Computed properties of Na2ScO6I (R-3)

The starting structure is a calculated one from the Alexandria database (agm004940929).

Our DFT code relaxed the cell in HSE06, with our DFT code's soft PAW datasets, plane waves to 420 eV, Gaussian smearing of 0.02 eV. That geometry also served for RPA@r2SCAN (VASP). A copy was also relaxed with r2SCAN (our DFT code).

Computing times, on virtual CPUs of a shared AMD EPYC server
Method | k-points | One run
HSE06 (our DFT code) | 6×6×6 | 64 s on 2 CPUs
r2SCAN (our DFT code) | 6×6×6 | 44 s on 1 CPU
MS2 (VASP) | 6×6×6 | not given
DD-r2SCANH (our DFT code) | 3×3×3 | 51 s on 1 CPU
RPA@r2SCAN (VASP) | n/a | not given
One run is the wall time to compute the 10-atom cell from scratch, at fixed geometry with those k-points, plus any analysis of its bands, orbitals and charges, which differs between methods. One run of DD-r2SCANH (our DFT code) leaves out the run for its permittivity. The RPA's time for a cell covers about twenty starts of its program, on the primitive cell and several k-meshes, which count as one run.

Spin-orbit coupling is left out of the properties listed below, though the crystal holds I. The formation energy's elemental references include the I2 molecule. The RPA's numerical error is about 5 meV per atom in a crystal with a clear gap and 15 in one without, or at times three times that, so it doesn't resolve smaller differences.

The crystal is trigonal, R-3 (No. 148, hexagonal axes), with a = 5.472 Å, c = 13.444 Å. Its sites are O 18f (0.2466, 0.3556, 0.0872); Na 6c (0, 0, 0.2525); Sc 3a (0, 0, 0); I 3b (0, 0, 1/2). Na has 3 O at 2.36 Å; Sc has 6 O at 2.09 Å; I has 6 O at 1.86 Å.

Property | Method and value
Band gap (eV) | HSE06 gives 4.42, r2SCAN gives 3.08
Formation energy (eV/atom) | HSE06 gives −1.686, r2SCAN gives −1.838, RPA@r2SCAN gives −1.850
Volume per atom (Å³) | HSE06 gives 11.62, r2SCAN gives 11.65
Harmonic-mean electron mass (m_e) | r2SCAN gives 0.705

In HSE06 the gap is indirect. Local-orbital PBEsol in the program SIESTA disagrees on the band gap, giving 1.47 eV. The hybrid DD-r2SCANH in our DFT code disagrees on the band gap, giving 5.89 eV.

At 0 K, HSE06 finds no imaginary vibration at the zone centre.